Relaxed structures: Ga3AlN4

Biaxial strain was applied to Ga3AlN4 in the (0001) plane. Positive strain is tensile. The atoms and the rest of the lattice relaxed, so that the only stress is the imposed one.

Ga3AlN4 (P3m1), -0.5% biaxial strain in the (0001) plane, relaxed in LDA (VASP):
{"group": "P3m1", "cell": {"a": 3.124, "c": 10.232}, "sites": [["Al", "1b", "1/3", "2/3", 0.4991], ["Ga", "1b", "1/3", "2/3", 0.9998], ["Ga", "1c", "2/3", "1/3", 0.2526], ["Ga", "1c", "2/3", "1/3", 0.7474], ["N", "1b", "1/3", "2/3", 0.189], ["N", "1b", "1/3", "2/3", 0.6831], ["N", "1c", "2/3", "1/3", 0.4423], ["N", "1c", "2/3", "1/3", 0.9366]]}

Ga3AlN4 (P3m1), +0.5% biaxial strain in the (0001) plane, relaxed in LDA (VASP):
{"group": "P3m1", "cell": {"a": 3.156, "c": 10.181}, "sites": [["Al", "1b", "1/3", "2/3", 0.4985], ["Ga", "1b", "1/3", "2/3", 0.9991], ["Ga", "1c", "2/3", "1/3", 0.2519], ["Ga", "1c", "2/3", "1/3", 0.7467], ["N", "1b", "1/3", "2/3", 0.1897], ["N", "1b", "1/3", "2/3", 0.6838], ["N", "1c", "2/3", "1/3", 0.443], ["N", "1c", "2/3", "1/3", 0.9373]]}

Ga3AlN4 (P3m1), +1% biaxial strain in the (0001) plane, relaxed in LDA (VASP):
{"group": "P3m1", "cell": {"a": 3.171, "c": 10.155}, "sites": [["Al", "1b", "1/3", "2/3", 0.4982], ["Ga", "1b", "1/3", "2/3", 0.9988], ["Ga", "1c", "2/3", "1/3", 0.2516], ["Ga", "1c", "2/3", "1/3", 0.7463], ["N", "1b", "1/3", "2/3", 0.1901], ["N", "1b", "1/3", "2/3", 0.6841], ["N", "1c", "2/3", "1/3", 0.4433], ["N", "1c", "2/3", "1/3", 0.9376]]}

Ga3AlN4 (P3m1), +1% biaxial strain in the (0001) plane, other dimensions held, relaxed in LDA (VASP):
{"group": "P3m1", "cell": {"a": 3.171, "c": 10.205}, "sites": [["Al", "1b", "1/3", "2/3", 0.4985], ["Ga", "1b", "1/3", "2/3", 0.999], ["Ga", "1c", "2/3", "1/3", 0.2518], ["Ga", "1c", "2/3", "1/3", 0.7466], ["N", "1b", "1/3", "2/3", 0.1898], ["N", "1b", "1/3", "2/3", 0.6839], ["N", "1c", "2/3", "1/3", 0.443], ["N", "1c", "2/3", "1/3", 0.9374]]}
